Relaxed structures: W5Mo4

A uniaxial stress strained W5Mo4 along [110]. Positive strain is tensile. The atoms and the rest of the lattice relaxed, so that the only stress is the imposed one.

W5Mo4 (I4/mmm), relaxed in r2SCAN (VASP):
{"group": "I4/mmm", "cell": {"a": 9.493, "c": 3.166}, "sites": [["Mo", "8i", 0, 0.3335, 0], ["W", "2a", 0, 0, 0], ["W", "8h", 0.1667, 0.1667, 0.5]]}

W5Mo4 (I4/mmm), relaxed in PBEsol (VASP):
{"group": "I4/mmm", "cell": {"a": 9.435, "c": 3.146}, "sites": [["Mo", "8i", 0, 0.3337, 0], ["W", "2a", 0, 0, 0], ["W", "8h", 0.1668, 0.1668, 0.5]]}

W5Mo4 (I4/mmm), +1.5% uniaxial strain along [110], relaxed in r2SCAN (VASP):
{"group": "Fmmm", "cell": {"a": 3.157, "b": 13.348, "c": 13.626}, "sites": [["Mo", "16m", 0, 0.1667, 0.1667], ["W", "4a", 0, 0, 0], ["W", "8h", 0, 0.1667, 0.5], ["W", "8i", 0, 0, 0.3333]]}

W5Mo4 (I4/mmm), +1.5% uniaxial strain along [110], relaxed in PBEsol (VASP):
{"group": "Fmmm", "cell": {"a": 3.137, "b": 13.271, "c": 13.543}, "sites": [["Mo", "16m", 0, 0.1669, 0.1668], ["W", "4a", 0, 0, 0], ["W", "8h", 0, 0.1668, 0.5], ["W", "8i", 0, 0, 0.3332]]}

W5Mo4 (I4/mmm), +3% uniaxial strain along [110], relaxed in r2SCAN (VASP):
{"group": "Fmmm", "cell": {"a": 3.149, "b": 13.278, "c": 13.828}, "sites": [["Mo", "16m", 0, 0.1667, 0.1667], ["W", "4a", 0, 0, 0], ["W", "8h", 0, 0.1667, 0.5], ["W", "8i", 0, 0, "1/3"]]}

W5Mo4 (I4/mmm), +3% uniaxial strain along [110], relaxed in PBEsol (VASP):
{"group": "Fmmm", "cell": {"a": 3.128, "b": 13.199, "c": 13.743}, "sites": [["Mo", "16m", 0, 0.1668, 0.1668], ["W", "4a", 0, 0, 0], ["W", "8h", 0, 0.1668, 0.5], ["W", "8i", 0, 0, 0.3332]]}

W5Mo4 (I4/mmm), +4.5% uniaxial strain along [110], relaxed in r2SCAN (VASP):
{"group": "Fmmm", "cell": {"a": 3.141, "b": 13.214, "c": 14.029}, "sites": [["Mo", "16m", 0, 0.1667, 0.1666], ["W", "4a", 0, 0, 0], ["W", "8h", 0, 0.1667, 0.5], ["W", "8i", 0, 0, 0.3334]]}

W5Mo4 (I4/mmm), +4.5% uniaxial strain along [110], relaxed in PBEsol (VASP):
{"group": "Fmmm", "cell": {"a": 3.12, "b": 13.133, "c": 13.943}, "sites": [["Mo", "16m", 0, 0.1668, 0.1667], ["W", "4a", 0, 0, 0], ["W", "8h", 0, 0.1668, 0.5], ["W", "8i", 0, 0, 0.3333]]}

W5Mo4 (I4/mmm), +4.5% uniaxial strain along [110], other dimensions held, relaxed in r2SCAN (VASP):
{"group": "Fmmm", "cell": {"a": 3.166, "b": 13.425, "c": 14.029}, "sites": [["Mo", "16m", 0, 0.1666, 0.1666], ["W", "4a", 0, 0, 0], ["W", "8h", 0, 0.1667, 0.5], ["W", "8i", 0, 0, 0.3334]]}

W5Mo4 (I4/mmm), +4.5% uniaxial strain along [110], other dimensions held, relaxed in PBEsol (VASP):
{"group": "Fmmm", "cell": {"a": 3.146, "b": 13.343, "c": 13.943}, "sites": [["Mo", "16m", 0, 0.1667, 0.1667], ["W", "4a", 0, 0, 0], ["W", "8h", 0, 0.1668, 0.5], ["W", "8i", 0, 0, 0.3333]]}
